Relaxed structures: RhSb2

A uniaxial stress strained RhSb2 along [100]. Positive strain is tensile. The atoms and the rest of the lattice relaxed, so that the only stress is the imposed one.

RhSb2 (P21/c), relaxed in r2SCAN (VASP):
{"group": "P2_1/c", "cell": {"a": 6.656, "b": 6.604, "c": 6.735, "beta": 116.15}, "sites": [["Rh", "4e", 0.2286, 0.0001, 0.213], ["Sb", "4e", 0.155, 0.6379, 0.325], ["Sb", "4e", 0.3493, 0.136, 0.627]]}

RhSb2 (P21/c), relaxed in PBEsol (VASP):
{"group": "P2_1/c", "cell": {"a": 6.618, "b": 6.558, "c": 6.696, "beta": 116.68}, "sites": [["Rh", "4e", 0.2275, 0.0009, 0.211], ["Sb", "4e", 0.1553, 0.6392, 0.3233], ["Sb", "4e", 0.3499, 0.1376, 0.6261]]}

RhSb2 (P21/c), relaxed in N12 (VASP):
{"group": "P2_1/c", "cell": {"a": 6.605, "b": 6.535, "c": 6.658, "beta": 117.86}, "sites": [["Rh", "4e", 0.2272, 0.0019, 0.2136], ["Sb", "4e", 0.1574, 0.6405, 0.3247], ["Sb", "4e", 0.3493, 0.1379, 0.6316]]}

RhSb2 (P21/c), -2.4% uniaxial strain along [100], relaxed in r2SCAN (VASP):
{"group": "P2_1/c", "cell": {"a": 6.497, "b": 6.633, "c": 6.725, "beta": 114.89}, "sites": [["Rh", "4e", 0.2293, 0.5001, 0.7092], ["Sb", "4e", 0.1579, 0.6387, 0.3241], ["Sb", "4e", 0.3459, 0.1371, 0.6196]]}

RhSb2 (P21/c), -2.4% uniaxial strain along [100], relaxed in PBEsol (VASP):
{"group": "P2_1/c", "cell": {"a": 6.458, "b": 6.59, "c": 6.685, "beta": 115.25}, "sites": [["Rh", "4e", 0.2282, 0.0007, 0.2066], ["Sb", "4e", 0.1581, 0.64, 0.3222], ["Sb", "4e", 0.3461, 0.1384, 0.6177]]}

RhSb2 (P21/c), -2.4% uniaxial strain along [100], relaxed in N12 (VASP):
{"group": "P2_1/c", "cell": {"a": 6.445, "b": 6.565, "c": 6.65, "beta": 116.19}, "sites": [["Rh", "4e", 0.2273, 0.0019, 0.207], ["Sb", "4e", 0.1595, 0.6418, 0.3225], ["Sb", "4e", 0.3448, 0.1378, 0.6206]]}

RhSb2 (P21/c), -1.2% uniaxial strain along [100], relaxed in r2SCAN (VASP):
{"group": "P2_1/c", "cell": {"a": 6.577, "b": 6.617, "c": 6.73, "beta": 115.54}, "sites": [["Rh", "4e", 0.2289, 0.5, 0.7111], ["Sb", "4e", 0.1563, 0.6383, 0.3245], ["Sb", "4e", 0.3476, 0.1365, 0.6235]]}

RhSb2 (P21/c), -1.2% uniaxial strain along [100], relaxed in PBEsol (VASP):
{"group": "P2_1/c", "cell": {"a": 6.538, "b": 6.573, "c": 6.69, "beta": 115.94}, "sites": [["Rh", "4e", 0.2277, 0.0008, 0.2087], ["Sb", "4e", 0.1565, 0.6395, 0.3226], ["Sb", "4e", 0.348, 0.1379, 0.6218]]}

RhSb2 (P21/c), -1.2% uniaxial strain along [100], relaxed in N12 (VASP):
{"group": "P2_1/c", "cell": {"a": 6.525, "b": 6.55, "c": 6.652, "beta": 117.12}, "sites": [["Rh", "4e", 0.2273, 0.0019, 0.211], ["Sb", "4e", 0.1588, 0.6412, 0.3242], ["Sb", "4e", 0.3471, 0.1379, 0.627]]}

RhSb2 (P21/c), +1.2% uniaxial strain along [100], relaxed in r2SCAN (VASP):
{"group": "P2_1/c", "cell": {"a": 6.737, "b": 6.59, "c": 6.739, "beta": 116.76}, "sites": [["Rh", "4e", 0.2286, 0.0001, 0.2153], ["Sb", "4e", 0.1537, 0.6375, 0.3257], ["Sb", "4e", 0.3511, 0.1358, 0.631]]}

RhSb2 (P21/c), +1.2% uniaxial strain along [100], relaxed in PBEsol (VASP):
{"group": "P2_1/c", "cell": {"a": 6.697, "b": 6.544, "c": 6.702, "beta": 117.33}, "sites": [["Rh", "4e", 0.2273, 0.0009, 0.2129], ["Sb", "4e", 0.154, 0.6387, 0.3236], ["Sb", "4e", 0.3518, 0.1373, 0.6299]]}

RhSb2 (P21/c), +1.2% uniaxial strain along [100], relaxed in N12 (VASP):
{"group": "P2_1/c", "cell": {"a": 6.685, "b": 6.52, "c": 6.665, "beta": 118.57}, "sites": [["Rh", "4e", 0.2272, 0.0019, 0.2159], ["Sb", "4e", 0.156, 0.6397, 0.3248], ["Sb", "4e", 0.3515, 0.1378, 0.6357]]}

RhSb2 (P21/c), +2.4% uniaxial strain along [100], relaxed in r2SCAN (VASP):
{"group": "P2_1/c", "cell": {"a": 6.816, "b": 6.578, "c": 6.746, "beta": 117.36}, "sites": [["Rh", "4e", 0.2286, 0.0002, 0.2171], ["Sb", "4e", 0.1526, 0.6373, 0.3261], ["Sb", "4e", 0.3528, 0.1355, 0.6344]]}

RhSb2 (P21/c), +2.4% uniaxial strain along [100], relaxed in PBEsol (VASP):
{"group": "P2_1/c", "cell": {"a": 6.776, "b": 6.529, "c": 6.708, "beta": 117.92}, "sites": [["Rh", "4e", 0.227, 0.001, 0.2145], ["Sb", "4e", 0.1527, 0.6382, 0.3238], ["Sb", "4e", 0.3536, 0.1368, 0.6331]]}

RhSb2 (P21/c), +2.4% uniaxial strain along [100], relaxed in N12 (VASP):
{"group": "P2_1/c", "cell": {"a": 6.764, "b": 6.503, "c": 6.672, "beta": 119.18}, "sites": [["Rh", "4e", 0.2272, 0.0019, 0.2175], ["Sb", "4e", 0.1544, 0.6389, 0.3245], ["Sb", "4e", 0.3537, 0.1375, 0.6391]]}

RhSb2 (P21/c), +2.4% uniaxial strain along [100], other dimensions held, relaxed in r2SCAN (VASP):
{"group": "P2_1/c", "cell": {"a": 6.817, "b": 6.602, "c": 6.769, "beta": 116.71}, "sites": [["Rh", "4e", 0.2287, 0.0001, 0.2165], ["Sb", "4e", 0.1526, 0.6373, 0.3265], ["Sb", "4e", 0.3525, 0.1352, 0.6327]]}

RhSb2 (P21/c), +2.4% uniaxial strain along [100], other dimensions held, relaxed in PBEsol (VASP):
{"group": "P2_1/c", "cell": {"a": 6.776, "b": 6.559, "c": 6.728, "beta": 117.23}, "sites": [["Rh", "4e", 0.2272, 0.0008, 0.2138], ["Sb", "4e", 0.1525, 0.6383, 0.3239], ["Sb", "4e", 0.3533, 0.1367, 0.6313]]}

RhSb2 (P21/c), +2.4% uniaxial strain along [100], other dimensions held, relaxed in N12 (VASP):
{"group": "P2_1/c", "cell": {"a": 6.764, "b": 6.534, "c": 6.692, "beta": 118.42}, "sites": [["Rh", "4e", 0.2268, 0.0018, 0.2158], ["Sb", "4e", 0.1542, 0.6392, 0.3242], ["Sb", "4e", 0.3532, 0.1371, 0.6364]]}
